Crystal record: LuCoO3 (Pnma)

The starting structure is Materials Project mp-550950. With the Lu_3 pseudopotential, Lu's bonds to O and F come out up to about 1% shorter than in all-electron runs with the same functional, and volumes up to 4% smaller.

VASP relaxed the atoms and the lattice in PBE+U, with PBE PAW potentials (O, Co, Lu_3), a 520 eV cutoff, Gaussian smearing of 0.05 eV, U = 3.32 eV on Co d and 4×3×5 k-points along the computed cell's own vectors. r2SCAN was run once at that geometry, with no U, from the same starting spins. The spins are collinear and spin–orbit coupling is left out, so no moment has an orbital part. An atom's moment is the part within a sphere round it, so the atoms' moments needn't add up to the cell's.

Computing times, on virtual CPUs of a shared server
Method | k-points | Work | Runs | Total CPU time
PBE+U (VASP) | 4×3×5 | 1 cell of 20 atoms, relaxed | 24 | 29 h
r2SCAN (VASP) | 4×3×5 | 1 cell of 20 atoms, fixed geometry | 1 | 32 min
A total includes any relaxation, mostly from another method's geometry, and further runs for band edges, spin states, other properties or references, whose cells and meshes can differ.

The PBE+U formation energy is against the pure elements, each relaxed by the same method but with no U on Co. It includes the fitted corrections of Wang et al. (2021) that the Materials Project uses: −0.687 eV for each O and −1.638 eV for each Co. In a test on known compounds, such values lay typically 0.05 eV per atom from measured enthalpies, and over 0.18 in one case of ten. It doesn't show whether the crystal is stable against other compounds.

Property | Method and value
Net spin moment of the 20-atom cell | PBE+U gives 0.00 μB, r2SCAN gives 0.01 μB
Formation energy | PBE+U gives −2.700 eV/atom
Volume | PBE+U gives 10.05 Å³ per atom

In PBE+U the state given has no atom with a moment of 0.1 μB or more, and a gap at the computed k-points. Its spins started with sizes of 0.6 μB on Co. The crystal was first relaxed from a start with parallel spins, and two other patterns of signs were then tried at that geometry. Both ended with much the same moments as the first. An order that wasn't tried may lie lower. The same was done from high starting moments on Co, which ended 27 meV per atom higher, with up to 3.0 μB on Co. The relaxation kept the symmetry of the atoms and their starting spins. Any distortions of under 0.02 Å were then averaged out.

The crystal is orthorhombic (Pnma). Its 20-atom cell in extended XYZ format, in Å:
20
Lattice="5.4338 0 0 0 7.2987 0 0 0 5.0667" pbc="T T T"
O 3.778 4.058 4.115
O 2.917 5.474 1.957
O 4.373 0.408 1.582
O 3.778 6.89 4.115
O 4.373 3.241 1.582
O 2.517 1.825 3.11
O 1.656 0.408 0.952
O 1.061 4.058 3.485
O 1.656 3.241 0.952
O 0.2 5.474 0.576
O 5.234 1.825 4.49
O 1.061 6.89 3.485
Co 2.717 3.649 2.533
Co 2.717 0 2.533
Co 0 0 0
Co 0 3.649 0
Lu 3.145 1.825 0.119
Lu 0.428 1.825 2.415
Lu 2.289 5.474 4.948
Lu 5.006 5.474 2.652

Spin moments in μB, in the same order of atoms:
PBE+U: 0.00 0.00 0.00 0.00 0.00 0.00 0.00 0.00 0.00 0.00 0.00 0.00 0.00 0.00 0.00 0.00 0.00 0.00 0.00 0.00
r2SCAN: 0.00 0.00 0.00 0.00 0.00 0.00 0.00 0.00 0.00 0.00 0.00 0.00 0.00 0.00 0.00 0.00 0.00 0.00 0.00 0.00

The measured lattice constant a is 5.4157 Å (Alonso et al., 2006), while PBE+U gives 5.434 Å. The measured lattice constant b is 7.2936 Å (Alonso et al., 2006), while PBE+U gives 7.299 Å. The measured lattice constant c is 5.0667 Å (Alonso et al., 2006), while PBE+U gives 5.067 Å.